Relaxed structures: MgZr3Co2

Films of MgZr3Co2 with (101) faces were cut to different thicknesses. Each has the bulk's composition, and bare surfaces. Indices refer to the conventional cell of the ordered crystal (P4/mmm). The in-plane lattice was held at the bulk's, and all atoms relaxed.

The (101) surface of MgZr3Co2 (P4/mmm), 5.9 Å film, spin-polarized, relaxed in PBEsol:
12
Lattice="11.9623 0 0 0 3.0509 0 0 0 18.0935" pbc="T T F"
Zr 2.346 1.525 6.739
Mg 11.056 0 7.074
Co 7.462 0 7.414
Zr 5.483 1.525 7.679
Co 3.086 0 8.383
Zr 8.802 1.525 8.829
Zr 0.826 1.525 9.264
Co 6.542 0 9.71
Zr 4.146 1.525 10.414
Co 2.166 0 10.68
Mg 10.535 0 11.02
Zr 7.282 1.525 11.354

The (101) surface of MgZr3Co2 (P4/mmm), 8.8 Å film, spin-polarized, relaxed in PBEsol:
18
Lattice="11.9623 0 0 0 3.0509 0 0 0 21.0435" pbc="T T F"
Co 7.317 0 6.861
Zr 2.179 1.525 7.053
Zr 5.333 1.525 7.388
Mg 11.174 0 7.58
Co 3.414 0 8.58
Zr 8.275 1.525 8.568
Co 6.225 0 9.37
Zr 1.22 1.525 9.644
Mg 10.406 0 10.522
Zr 4.425 1.525 10.522
Zr 7.63 1.525 11.399
Co 2.625 0 11.674
Co 5.436 0 12.463
Zr 0.575 1.525 12.476
Mg 9.638 0 13.464
Zr 3.517 1.525 13.655
Zr 6.671 1.525 13.991
Co 1.533 0 14.182

The (101) surface of MgZr3Co2 (P4/mmm), 11.8 Å film, spin-polarized, relaxed in PBEsol:
24
Lattice="11.9623 0 0 0 3.0509 0 0 0 23.9935" pbc="T T F"
Co 7.332 0 6.882
Zr 2.105 1.525 7.068
Zr 5.342 1.525 7.373
Mg 11.155 0 7.613
Co 3.435 0 8.489
Zr 8.308 1.525 8.55
Co 6.246 0 9.389
Zr 1.207 1.525 9.744
Zr 4.353 1.525 10.442
Mg 10.374 0 10.57
Zr 7.467 1.525 11.459
Co 2.575 0 11.705
Co 5.497 0 12.289
Zr 0.605 1.525 12.535
Mg 9.66 0 13.424
Zr 3.719 1.525 13.551
Zr 6.865 1.525 14.25
Co 1.826 0 14.604
Zr 11.726 1.525 15.443
Co 4.637 0 15.504
Mg 8.88 0 16.381
Zr 2.73 1.525 16.62
Zr 5.967 1.525 16.925
Co 0.74 0 17.111
